Relaxed structures: Si4C3Ge

In Si4C3Ge, every Si atom was replaced by Sn or Pb. Each began in the structure of Si4C3Ge, and the atoms and the lattice relaxed within its symmetry.

Pb4C3Ge (P3m1), unstable to distortion according to a learned potential, relaxed in rev-vdW-DF2 (VASP):
{"group": "P3m1", "cell": {"a": 3.887, "c": 13.425}, "sites": [["C", "1a", 0, 0, 0.5007], ["C", "1b", "1/3", "2/3", 0.2723], ["C", "1c", "2/3", "1/3", 0.7274], ["Ge", "1a", 0, 0, 0.0107], ["Pb", "1a", 0, 0, 0.2205], ["Pb", "1a", 0, 0, 0.6728], ["Pb", "1b", "1/3", "2/3", 0.448], ["Pb", "1c", "2/3", "1/3", 0.8995]]}
